Crystal record: CoNiF6 (P42nm)

The starting structure is that of LiFeF6 (P42nm), with Li replaced by Ni, and Fe replaced by Co.

VASP relaxed the atoms and the lattice in PBE+U, with PBE PAW potentials (F, Co, Ni_pv), a 520 eV cutoff, Gaussian smearing of 0.05 eV, U = 3.32 eV on Co d, U = 6.2 eV on Ni d and 5×5×3 k-points along the computed cell's own vectors. r2SCAN was run once at that geometry, with no U, from the same starting spins. The spins are collinear and spin–orbit coupling is left out, so no moment has an orbital part. An atom's moment is the part within a sphere round it, so the atoms' moments needn't add up to the cell's. In a test, such moments on V to Ni lay typically 0.2 to 0.4 μB from measured ordered moments. In a test, a search of spin orders like the one below ended with antiparallel spins for three in four known antiferromagnets, and with parallel ones for seven in eight ferromagnets.

Computing times, on virtual CPUs of a shared server
Method | k-points | Work | Runs | Total CPU time
PBE+U (VASP) | 5×5×3 | 1 cell of 16 atoms, relaxed | 16 | 9.5 h
r2SCAN (VASP) | 5×5×3 | 1 cell of 16 atoms, fixed geometry | 1 | 45 min
A total includes any relaxation, mostly from another method's geometry, and further runs for band edges, spin states, other properties or references, whose cells and meshes can differ.

The PBE+U formation energy is against the pure elements, each relaxed by the same method but with no U on Co or Ni. It includes the fitted corrections of Wang et al. (2021) that the Materials Project uses: −0.462 eV for each F, −1.638 eV for each Co and −2.541 eV for each Ni. In a test on known compounds, such values lay typically 0.05 eV per atom from measured enthalpies, and over 0.18 in one case of ten. It doesn't show whether the crystal is stable against other compounds.

The crystal is tetragonal, P42nm (No. 102), with a = 4.649 Å, c = 8.669 Å. These and the sites are of the conventional cell, and the computed one has 16 atoms.

Element | Site | Position | Spin moment in PBE+U (μB) | Spin moment in r2SCAN (μB)
F | 4c | 0.2260, 0.7740, 0.1665 | 0.03 | 0.06
F | 4c | 0.3158, 0.3158, 0.3186 | 0.02 | 0.05
F | 4c | 0.3078, 0.3078, 0.0123 | 0.00 | 0.03
Co | 2a | 0, 0, 0.6633 | 1.05 | 0.89
Ni | 2a | 0, 0, 0.0086 | 1.83 | 1.79

Net spin moment of the 16-atom cell: PBE+U gives 6.00 μB, r2SCAN gives 6.00 μB
Formation energy: PBE+U gives −2.033 eV/atom
Volume: PBE+U gives 11.71 Å³ per atom

In PBE+U the state given has parallel spins, and a gap at the computed k-points. Its spins started with sizes of 0.6 μB on Co and 1 μB on Ni. The crystal was first relaxed from a start with parallel spins, and two other patterns of signs were then tried at that geometry. The first state is the one given. The nearest other had antiparallel spins that cancel, and lay 16 meV per atom of Co or Ni above it. An order that wasn't tried may lie lower. The same was done from high starting moments on Co and Ni, which ended 17 meV per atom higher, with up to 3.4 μB on Co or Ni. The relaxation kept the symmetry of the atoms and their starting spins. Any distortions of under 0.02 Å were then averaged out.